Relaxed structures: Sn2GeSi3N8

In Sn2GeSi3N8, one Si atom in 6 (site 3 of 3) was replaced by Al, Sb or Bi. All runs used one cell of 28 atoms, in which the atoms and the lattice relaxed.

Al substituting for Si (site 3 of 3) in Sn2GeSi3N8 (Pm), 1 in 6, spin-polarized, relaxed in PBE (VASP):
28
Lattice="0 -6.2711 0 8.1746 0 0.1181 -3.9842 3.1355 7.1044" pbc="T T T"
N 2.406 -4.703 0.129
N 2.329 -1.568 0.105
N 5.522 -3.051 0.204
N 5.522 -0.084 0.204
Al 5.537 -4.703 1.18
Si 5.557 -1.568 1.168
Si 2.502 -4.703 1.842
Si 2.52 -1.568 1.808
N -1.107 -4.703 2.081
N 6.979 -1.568 2.184
N 1.817 -3.12 2.315
N 4.183 -1.568 2.332
N 1.817 -0.016 2.315
N 4.12 -4.703 2.416
Sn -0.186 -3.129 2.824
Sn -0.186 -0.006 2.824
Ge 4.318 -1.568 4.232
Ge 4.312 1.568 4.25
N 5.213 -3.131 4.73
N 5.213 -0.004 4.73
N 0.213 -3.117 4.848
N 0.213 -0.019 4.848
N 2.632 -1.568 5.14
N 2.622 1.568 5.095
Si 1.817 -3.156 5.586
Si 1.817 0.021 5.586
Sn -1.447 -3.132 6.023
Sn -1.447 -0.003 6.023

Sb substituting for Si (site 3 of 3) in Sn2GeSi3N8 (Pm), 1 in 6, relaxed in PBE (VASP):
28
Lattice="0 -6.3891 0 8.2114 0 0.084 -4.0329 3.1946 7.1947" pbc="T T T"
N 2.652 -4.792 0.137
N 5.601 -2.942 0.108
N 2.379 -1.597 0.064
N 5.601 -0.253 0.108
Sb 5.469 -4.792 1.094
Si 5.577 -1.597 1.21
Si 2.512 -1.597 1.779
Si 2.457 -4.792 1.864
N -1.114 -4.792 2.205
N 1.773 -3.172 2.256
N 4.179 -1.597 2.33
N 6.973 -1.597 2.254
N 1.773 -0.023 2.256
N 4.042 -4.792 2.54
Sn -0.188 -3.164 2.897
Sn -0.188 -0.031 2.897
Ge 4.308 -1.597 4.258
Ge 4.323 1.597 4.358
N 5.199 -3.178 4.794
N 5.199 -0.016 4.794
N 0.188 -3.175 4.904
N 0.188 -0.019 4.904
N 2.596 1.597 5.077
N 2.611 -1.597 5.192
Si 1.796 -3.245 5.565
Si 1.796 0.051 5.565
Sn -1.463 -3.186 6.095
Sn -1.463 -0.009 6.095

Bi substituting for Si (site 3 of 3) in Sn2GeSi3N8 (Pm), 1 in 6, relaxed in PBE (VASP):
28
Lattice="0 -6.4061 0 8.268 0 0.0519 -4.0897 3.2031 7.2487" pbc="T T T"
N 5.67 -2.902 0.044
N 2.447 -1.602 0.018
N 5.67 -0.301 0.044
N 2.703 -4.805 0.116
Bi 5.499 -4.805 1.111
Si 5.623 -1.602 1.183
Si 2.53 -1.602 1.737
Si 2.445 -4.805 1.844
N 1.756 -3.168 2.196
N 1.756 -0.035 2.196
N 4.202 -1.602 2.306
N 6.994 -1.602 2.269
N -1.151 -4.805 2.451
N 3.973 -4.805 2.607
Sn -0.169 -3.154 2.918
Sn -0.169 -0.049 2.918
Ge 4.312 -1.602 4.26
Ge 4.316 1.602 4.391
N 5.183 -3.182 4.839
N 5.183 -0.021 4.839
N 0.181 -3.156 4.927
N 0.181 -0.047 4.927
N 2.575 1.602 5.068
N 2.607 -1.602 5.187
Si 1.791 -3.258 5.574
Si 1.791 0.054 5.574
Sn -1.479 -3.19 6.11
Sn -1.479 -0.013 6.11
